Relaxed structures: Hf6PtSn

In Hf6PtSn, one Pt atom in 4 was replaced by Cu or Ir. All runs used one cell of 32 atoms, in which the atoms and the lattice relaxed.

Hf6PtSn (Pm-3), relaxed in GAM (VASP):
{"group": "Pm-3", "cell": {"a": 5.506}, "sites": [["Hf", "6f", 0, 0.5, 0.2454], ["Pt", "1a", 0, 0, 0], ["Sn", "1b", 0.5, 0.5, 0.5]]}

Hf6PtSn (Pm-3), relaxed in HSE06 (our DFT code):
{"group": "Pm-3", "cell": {"a": 5.497}, "sites": [["Hf", "6f", 0, 0.5, 0.243], ["Pt", "1a", 0, 0, 0], ["Sn", "1b", 0.5, 0.5, 0.5]]}

Cu substituting for Pt in Hf6PtSn (Pm-3), 1 in 4, relaxed in r2SCAN (our DFT code):
{"group": "Im-3", "cell": {"a": 10.945}, "sites": [["Cu", "2a", 0, 0, 0], ["Hf", "24g", 0, 0.1217, 0.2523], ["Hf", "24g", 0, 0.3775, 0.2505], ["Pt", "6b", 0, 0, 0.5], ["Sn", "8c", 0.25, 0.25, 0.25]]}

Cu substituting for Pt in Hf6PtSn (Pm-3), 1 in 4, relaxed in PBEsol (our DFT code):
{"group": "Im-3", "cell": {"a": 10.84}, "sites": [["Cu", "2a", 0, 0, 0], ["Hf", "24g", 0, 0.122, 0.2521], ["Hf", "24g", 0, 0.3772, 0.2506], ["Pt", "6b", 0, 0, 0.5], ["Sn", "8c", 0.25, 0.25, 0.25]]}

Cu substituting for Pt in Hf6PtSn (Pm-3), 1 in 4, relaxed in GAM (VASP):
{"group": "Im-3", "cell": {"a": 11.017}, "sites": [["Cu", "2a", 0, 0, 0], ["Hf", "24g", 0, 0.1227, 0.2523], ["Hf", "24g", 0, 0.3769, 0.25], ["Pt", "6b", 0, 0, 0.5], ["Sn", "8c", 0.25, 0.25, 0.25]]}

Cu substituting for Pt in Hf6PtSn (Pm-3), 1 in 4, relaxed in HSE06 (our DFT code):
{"group": "Im-3", "cell": {"a": 11.0}, "sites": [["Cu", "2a", 0, 0, 0], ["Hf", "24g", 0, 0.1216, 0.2529], ["Hf", "24g", 0, 0.3779, 0.2502], ["Pt", "6b", 0, 0, 0.5], ["Sn", "8c", 0.25, 0.25, 0.25]]}

Ir substituting for Pt in Hf6PtSn (Pm-3), 1 in 4, relaxed in r2SCAN (our DFT code):
{"group": "Im-3", "cell": {"a": 10.938}, "sites": [["Hf", "24g", 0, 0.122, 0.2473], ["Hf", "24g", 0, 0.3787, 0.2502], ["Ir", "2a", 0, 0, 0], ["Pt", "6b", 0, 0, 0.5], ["Sn", "8c", 0.25, 0.25, 0.25]]}

Ir substituting for Pt in Hf6PtSn (Pm-3), 1 in 4, relaxed in PBEsol (our DFT code):
{"group": "Im-3", "cell": {"a": 10.834}, "sites": [["Hf", "24g", 0, 0.1223, 0.2475], ["Hf", "24g", 0, 0.3783, 0.2503], ["Ir", "2a", 0, 0, 0], ["Pt", "6b", 0, 0, 0.5], ["Sn", "8c", 0.25, 0.25, 0.25]]}

Ir substituting for Pt in Hf6PtSn (Pm-3), 1 in 4, relaxed in GAM (VASP):
{"group": "Im-3", "cell": {"a": 11.004}, "sites": [["Hf", "24g", 0, 0.1226, 0.2473], ["Hf", "24g", 0, 0.3776, 0.2506], ["Ir", "2a", 0, 0, 0], ["Pt", "6b", 0, 0, 0.5], ["Sn", "8c", 0.25, 0.25, 0.25]]}

Ir substituting for Pt in Hf6PtSn (Pm-3), 1 in 4, relaxed in HSE06 (our DFT code):
{"group": "Im-3", "cell": {"a": 10.989}, "sites": [["Hf", "24g", 0, 0.1215, 0.2472], ["Hf", "24g", 0, 0.3791, 0.2502], ["Ir", "2a", 0, 0, 0], ["Pt", "6b", 0, 0, 0.5], ["Sn", "8c", 0.25, 0.25, 0.25]]}
